Trigonal AgInSe2 from first principles

The starting structure is that of CdTe (P6_3mc), with Cd replaced by equal parts of Ag and In and Te replaced by Se in one ordered arrangement.

PBEsol: plane-wave DFT (our DFT code), gave the structure
PET-OMat-S: machine-learned potential, relaxed for itself

Computing times, on virtual CPUs of a shared Intel Xeon (Granite Rapids) server
Method | k-points | One run
PBEsol (our DFT code) | 10×10×5 | 78 s on 1 CPU
r2SCAN (GPAW) | 10×10×5 | not given
PET-OMat-S | n/a | under 1 s on 1 CPU
One run is the wall time to compute the 4-atom cell from scratch, at fixed geometry with those k-points, plus any analysis of its bands, orbitals and charges, which differs between methods.

The density of states is a broadened average over interpolated bands, and can be 20% or more from the value at the Fermi level itself. The Fermi velocity is from interpolated bands, which at times puts it 10 to 20% too low.

The crystal is trigonal (P3m1). Its primitive cell in fractional coordinates:
a, b, c = 4.287, 4.287, 6.924 Å; α, β, γ = 90°, 90°, 120°
Se 0.3333 0.6667 0.3641
Se 0.6667 0.3333 0.8892
Ag 0.3333 0.6667 0.9728
In 0.6667 0.3333 0.5239

At 0 K, PBEsol finds no imaginary vibration at the zone centre.

Property | Method and value
Formation energy (eV/atom) | PBEsol gives −0.295, PET-OMat-S gives −0.358
Volume per atom (Å³) | PBEsol gives 27.56, PET-OMat-S gives 29.29
Bulk modulus (GPa) | PBEsol gives 51, PET-OMat-S gives 41
Density of states at E_F (states/eV per atom) | PBEsol gives 0.21
Shear modulus (GPa) | PBEsol gives 10, PET-OMat-S gives 12
Debye temperature from elasticity (K) | PBEsol gives 147, PET-OMat-S gives 161
Highest phonon at Γ (cm⁻¹) | PBEsol gives 214, PET-OMat-S gives 203
Mean Fermi velocity (10⁵ m/s) | PBEsol gives 2.3

It has no band gap in PBEsol. With 13×13×7 k-points in place of 10×10×5, PBEsol gives a mean Fermi velocity of 2.5 × 10⁵ m/s.

A sample of this composition has been made, with a cell that fits I-42d (quoted by Ozaki and Adachi, 2006).